Relaxed structures: PtSeTe

The Se and Te atoms of PtSeTe were arranged in different patterns on the sites that they share. All patterns used one cell of 12 atoms with 8 of these sites, and the atoms and the lattice relaxed.

PtSeTe (P-3m1), P-3m1 order with 50% unlike pairs, relaxed in r2SCAN+D3(BJ):
{"group": "P-3m1", "cell": {"a": 3.903, "c": 10.201}, "sites": [["Pt", "1a", 0, 0, 0], ["Pt", "1b", 0, 0, 0.5], ["Se", "2d", "1/3", "2/3", 0.8808], ["Te", "2d", "1/3", "2/3", 0.3604]]}

PtSeTe (P-3m1), P-3m1 order with 50% unlike pairs, relaxed in PBE+D3(BJ):
{"group": "P-3m1", "cell": {"a": 3.921, "c": 9.826}, "sites": [["Pt", "1a", 0, 0, 0], ["Pt", "1b", 0, 0, 0.5], ["Se", "2d", "1/3", "2/3", 0.8768], ["Te", "2d", "1/3", "2/3", 0.3549]]}

PtSeTe (P3m1), P3m1 order with 100% unlike pairs, relaxed in r2SCAN+D3(BJ):
{"group": "P3m1", "cell": {"a": 3.903, "c": 5.104}, "sites": [["Pt", "1c", "2/3", "1/3", 0.0138], ["Se", "1a", 0, 0, 0.7663], ["Te", "1b", "1/3", "2/3", 0.2854]]}

PtSeTe (P3m1), P3m1 order with 100% unlike pairs, relaxed in PBE+D3(BJ):
{"group": "P3m1", "cell": {"a": 3.922, "c": 4.914}, "sites": [["Pt", "1c", "2/3", "1/3", 0.0126], ["Se", "1a", 0, 0, 0.7577], ["Te", "1b", "1/3", "2/3", 0.2953]]}

PtSeTe (P3m1), P3m1 order with 75% unlike pairs, relaxed in r2SCAN+D3(BJ):
{"group": "P3m1", "cell": {"a": 3.904, "c": 20.413}, "sites": [["Pt", "1b", "1/3", "2/3", 0.2465], ["Pt", "1b", "1/3", "2/3", 0.4963], ["Pt", "1b", "1/3", "2/3", 0.7448], ["Pt", "1b", "1/3", "2/3", 0.9946], ["Se", "1a", 0, 0, 0.0563], ["Se", "1a", 0, 0, 0.556], ["Se", "1a", 0, 0, 0.8066], ["Se", "1c", "2/3", "1/3", 0.4367], ["Te", "1a", 0, 0, 0.3162], ["Te", "1c", "2/3", "1/3", 0.1769], ["Te", "1c", "2/3", "1/3", 0.6768], ["Te", "1c", "2/3", "1/3", 0.9268]]}

PtSeTe (P3m1), P3m1 order with 75% unlike pairs, relaxed in PBE+D3(BJ):
{"group": "P3m1", "cell": {"a": 3.922, "c": 19.657}, "sites": [["Pt", "1b", "1/3", "2/3", 0.2465], ["Pt", "1b", "1/3", "2/3", 0.4963], ["Pt", "1b", "1/3", "2/3", 0.7451], ["Pt", "1b", "1/3", "2/3", 0.995], ["Se", "1a", 0, 0, 0.0584], ["Se", "1a", 0, 0, 0.558], ["Se", "1a", 0, 0, 0.8088], ["Se", "1c", "2/3", "1/3", 0.4347], ["Te", "1a", 0, 0, 0.319], ["Te", "1c", "2/3", "1/3", 0.1742], ["Te", "1c", "2/3", "1/3", 0.6742], ["Te", "1c", "2/3", "1/3", 0.9243]]}

PtSeTe (P-3m1), P-3m1 order with 25% unlike pairs, relaxed in r2SCAN+D3(BJ):
{"group": "P-3m1", "cell": {"a": 3.899, "c": 20.671}, "sites": [["Pt", "1a", 0, 0, 0], ["Pt", "1b", 0, 0, 0.5], ["Pt", "2c", 0, 0, 0.2325], ["Se", "2d", "1/3", "2/3", 0.171], ["Se", "2d", "1/3", "2/3", 0.9415], ["Te", "2d", "1/3", "2/3", 0.4307], ["Te", "2d", "1/3", "2/3", 0.701]]}

PtSeTe (P-3m1), P-3m1 order with 25% unlike pairs, relaxed in PBE+D3(BJ):
{"group": "P-3m1", "cell": {"a": 3.921, "c": 19.779}, "sites": [["Pt", "1a", 0, 0, 0], ["Pt", "1b", 0, 0, 0.5], ["Pt", "2c", 0, 0, 0.2334], ["Se", "2d", "1/3", "2/3", 0.1695], ["Se", "2d", "1/3", "2/3", 0.9393], ["Te", "2d", "1/3", "2/3", 0.4277], ["Te", "2d", "1/3", "2/3", 0.6973]]}
